Crystal record: Fe8SnGeSi6 (R3)

This crystal was built from Fe4GeSi3 (R3; itself made from FeSi by substitution) by replacing 50% of the Ge by Sn in an ordered pattern.

We optimised the atoms and lattice with plane-wave PBE in GPAW, keeping the symmetry. For comparison we relaxed it with the machine-learned potential PET-OMat-S.

Computing times, on virtual CPUs of a shared server
Method | k-points | One run
PBE (GPAW) | 7×7×7 | 8.2 min on 8 CPUs
PET-OMat-S | n/a | under 1 s on 1 CPU
One run is the wall time to compute the 16-atom cell from scratch, at fixed geometry with those k-points, plus any analysis of its bands, orbitals and charges, which differs between methods.

The density of states is a broadened average over interpolated bands, and can be 20% or more from the value at the Fermi level itself. The spins were started parallel, and another order may lie lower.

Property | Method and value
Formation energy (eV/atom) | PBE gives −0.282, PET-OMat-S gives −0.287
Spin moment per atom (μB) | PBE gives 0.50
Volume per atom (Å³) | PBE gives 12.12, PET-OMat-S gives 11.86
Bulk modulus (GPa) | PET-OMat-S gives 179
Density of states within 0.4 eV of E_F (states/eV per atom) | PBE gives 0.73

It has no band gap in PBE, and the states at the Fermi level are mainly Fe d.

At 0 K, PET-OMat-S finds no imaginary vibration at the zone centre.

data_Fe8SnGeSi6
_symmetry_space_group_name_H-M 'R3'
_symmetry_Int_Tables_number 146
_cell_length_a 6.442
_cell_length_b 6.442
_cell_length_c 16.191
_cell_angle_alpha 90
_cell_angle_beta 90
_cell_angle_gamma 120
loop_
_atom_site_label
_atom_site_fract_x
_atom_site_fract_y
_atom_site_fract_z
Si1 0.2215 0.2704 0.1973
Si2 0.4032 0.2931 0.022
Fe1 0.2684 0.0234 0.3067
Fe2 0.421 0.094 0.1422
Fe3 0 0 0.0742
Fe4 0 0 0.5743
Sn1 0 0 0.4226
Ge1 0 0 0.9246